Computed properties of MnFe2Co4Ni5 (Pmm2)

The starting structure is that of Ni3Fe (Pm-3m), with 4/9 of the Ni replaced by Co and 1/3 of the Fe replaced by Mn in one ordered arrangement.

The geometry is from PBE (VASP, 500 eV cutoff) under symmetry constraints. Values from the machine-learned potential MACE-MPA-0 follow a separate relaxation.

Computing times, on virtual CPUs of a shared server
Method | k-points | One run
PBE (VASP) | 9×9×3 | 3.8 min on 8 CPUs
MACE-MPA-0 | n/a | under 1 s on 1 CPU
One run is the wall time to compute the 12-atom cell from scratch, at fixed geometry with those k-points, plus any analysis of its bands, orbitals and charges, which differs between methods.

The density of states is a broadened average over interpolated bands, and can be 20% or more from the value at the Fermi level itself. The formation energy's elemental references include antiferromagnetic fcc Mn. The spins were started parallel, and another order may lie lower.

data_MnFe2Co4Ni5
_symmetry_space_group_name_H-M 'Pmm2'
_symmetry_Int_Tables_number 25
_cell_length_a 3.534
_cell_length_b 3.553
_cell_length_c 10.666
_cell_angle_alpha 90
_cell_angle_beta 90
_cell_angle_gamma 90
loop_
_atom_site_label
_atom_site_fract_x
_atom_site_fract_y
_atom_site_fract_z
Mn1 0 0 0.6665
Fe1 0 0 0.0007
Fe2 0 0 0.3307
Co1 0 0.5 0.167
Co2 0.5 0 0.1665
Co3 0 0.5 0.8357
Co4 0.5 0.5 0.6679
Ni1 0.5 0.5 0.0003
Ni2 0 0.5 0.4976
Ni3 0.5 0.5 0.3326
Ni4 0.5 0 0.4978
Ni5 0.5 0 0.8366

Property | PBE | MACE-MPA-0
Formation energy (eV/atom) | −0.042 | −0.046
Spin moment per atom (μB) | 1.48 | n/a
Volume per atom (Å³) | 11.16 | 11.26
Bulk modulus (GPa) | n/a | 178
Density of states within 0.4 eV of E_F (states/eV per atom) | 1.01 | n/a

It has no band gap in PBE, and the states at the Fermi level are mainly Co d and Ni d.

At 0 K, MACE-MPA-0 finds no imaginary vibration in a supercell of 48 atoms.